Relaxed structures: Ge3Si5

In Ge3Si5, one Ge atom in 12 (site 2 of 3) was replaced by Al or Bi. All runs used one cell of 32 atoms, in which the atoms and the lattice relaxed.

Al substituting for Ge (site 2 of 3) in Ge3Si5 (R3m), 1 in 12, relaxed in PBEsol:
{"group": "R3m", "cell": {"a": 7.792, "c": 38.421}, "sites": [["Al", "3a", 0, 0, 0.4372], ["Ge", "3a", 0, 0, 0.3738], ["Ge", "3a", 0, 0, 0.937], ["Ge", "9b", 0.0003, 0.5001, 0.9371], ["Ge", "9b", 0.0019, 0.5009, 0.4384], ["Ge", "9b", 0.167, 0.3341, 0.7077], ["Si", "3a", 0, 0, 0.1263], ["Si", "3a", 0, 0, 0.1877], ["Si", "3a", 0, 0, 0.6252], ["Si", "3a", 0, 0, 0.6864], ["Si", "3a", 0, 0, 0.8751], ["Si", "9b", 0.0014, 0.5007, 0.6251], ["Si", "9b", 0.1668, 0.3335, 0.2078], ["Si", "9b", 0.1671, 0.3342, 0.4604], ["Si", "9b", 0.1673, 0.3345, 0.0193], ["Si", "9b", 0.1677, 0.3354, 0.5213]]}

Bi substituting for Ge (site 2 of 3) in Ge3Si5 (R3m), 1 in 12, relaxed in PBEsol:
{"group": "R3m", "cell": {"a": 7.848, "c": 38.453}, "sites": [["Bi", "3a", 0, 0, 0.4379], ["Ge", "3a", 0, 0, 0.3672], ["Ge", "3a", 0, 0, 0.9372], ["Ge", "9b", 0, 0.5, 0.9374], ["Ge", "9b", 0.0013, 0.5007, 0.374], ["Ge", "9b", 0.1683, 0.3367, 0.7716], ["Si", "3a", 0, 0, 0.1271], ["Si", "3a", 0, 0, 0.1884], ["Si", "3a", 0, 0, 0.6249], ["Si", "3a", 0, 0, 0.686], ["Si", "3a", 0, 0, 0.8752], ["Si", "9b", 0.0005, 0.5002, 0.8745], ["Si", "9b", 0.0016, 0.5008, 0.6245], ["Si", "9b", 0.0061, 0.5031, 0.6853], ["Si", "9b", 0.1678, 0.3355, 0.5227], ["Si", "9b", 0.1807, 0.3614, 0.4621]]}
